Relaxed structures from a DFT study of interstitial Cr in GeTe (R3m)

They can include metastable forms and reference structures, such as a clean host or a free molecule. Learned potentials proposed many of the starting structures, and made any amorphous part.

A periodic cell (CrGe25Te25, net moment 4 μB), relaxed in DD-RSH-CAM:
51
Lattice="0 0 -10.8076 10.4285 6.0209 -3.6025 0 -12.0418 -3.6025" pbc="T T T"
Ge 8.335 -4.835 -14.484
Ge 10.412 -1.227 -14.47
Ge 8.3 2.24 -14.393
Te 0.01 -9.635 -12.898
Te 2.095 -6.017 -12.944
Te 6.264 -6.019 -12.92
Te 4.184 -2.395 -12.95
Te 8.368 -2.395 -12.922
Te 6.232 1.195 -12.889
Te 8.332 4.809 -12.722
Ge 4.14 -7.225 -10.931
Ge 2.066 -3.618 -10.883
Ge 6.205 -3.618 -10.927
Ge 4.138 -0.009 -10.863
Ge 8.315 -0.03 -10.87
Ge 6.249 3.603 -10.936
Ge 10.415 3.607 -10.882
Te 8.368 -4.674 -9.414
Te 2.098 -8.423 -9.344
Te 0.038 -4.816 -9.307
Te 4.205 -4.822 -9.329
Te 2.096 -1.2 -9.296
Te 6.266 -1.201 -9.342
Te 4.152 2.391 -9.293
Te 8.349 2.406 -9.32
Ge 8.425 4.856 -7.503
Ge 0.061 -9.639 -7.328
Ge 2.059 -6.038 -7.261
Ge 4.149 -2.419 -7.265
Ge 8.331 -2.43 -7.279
Ge 2.125 1.22 -7.336
Ge 6.248 1.168 -7.329
Ge 10.402 1.152 -7.325
Ge 6.095 -5.985 -7.186
Te 0.022 -7.226 -5.743
Te 4.153 -7.247 -5.683
Te 2.116 -3.606 -5.717
Te 6.279 -3.588 -5.704
Te 0.009 0.004 -5.697
Te 4.188 0.003 -5.74
Te 8.357 0.028 -5.727
Te 6.095 3.512 -5.747
Cr 8.302 4.786 -4.699
Ge 4.194 2.417 -3.758
Ge 2.068 -8.463 -3.657
Ge 4.14 -4.838 -3.663
Ge 2.117 -1.155 -3.727
Ge 6.238 -1.23 -3.658
Te 0.14 -2.465 -2.213
Te 2.089 1.204 -2.066
Ge 0.171 0.091 -0.115

A periodic cell (CrGe25Te25, charge +4, net moment 2 μB), relaxed in DD-RSH-CAM:
51
Lattice="0 0 -10.8076 10.4285 6.0209 -3.6025 0 -12.0418 -3.6025" pbc="T T T"
Ge 8.31 -4.829 -14.453
Ge 10.397 -1.208 -14.441
Ge 8.324 2.192 -14.381
Te 2.085 -6.008 -12.965
Te 4.186 -2.405 -12.959
Te 0.013 -9.607 -12.925
Te 6.231 -6.036 -12.948
Te 8.373 -2.403 -12.91
Te 6.256 1.189 -12.938
Te 8.257 4.761 -12.598
Ge 4.115 -7.183 -10.919
Ge 2.026 -3.611 -10.894
Ge 6.176 -3.618 -10.924
Ge 8.326 -0.07 -10.888
Ge 6.231 3.594 -10.874
Ge 10.408 3.582 -10.85
Ge 4.165 -0.028 -10.838
Te 8.355 -4.759 -9.454
Te 6.27 -1.217 -9.362
Te 2.075 -8.422 -9.334
Te 0.017 -4.809 -9.31
Te 4.197 -4.816 -9.34
Te 2.12 -1.214 -9.322
Te 4.109 2.366 -9.287
Te 8.32 2.384 -9.347
Ge 8.481 4.892 -7.626
Ge 0.066 -9.611 -7.323
Ge 8.316 -2.465 -7.291
Ge 6.27 1.124 -7.317
Ge 10.384 1.128 -7.322
Ge 2.168 1.245 -7.284
Ge 2.059 -6.02 -7.236
Ge 6.064 -5.938 -7.179
Ge 4.156 -2.438 -7.236
Te 0.016 -7.222 -5.752
Te 6.132 3.533 -5.813
Te 4.163 -7.224 -5.735
Te 2.113 -3.599 -5.703
Te 6.275 -3.612 -5.709
Te 0.015 0.004 -5.716
Te 4.179 -0.02 -5.729
Te 8.359 0.016 -5.738
Cr 8.338 4.81 -4.551
Ge 4.322 2.492 -3.808
Ge 4.109 -4.807 -3.683
Ge 2.141 -1.165 -3.719
Ge 2.064 -8.428 -3.632
Ge 6.251 -1.236 -3.633
Te 0.058 -2.436 -2.248
Te 2.069 1.192 -2.088
Ge 0.297 0.164 -0.123
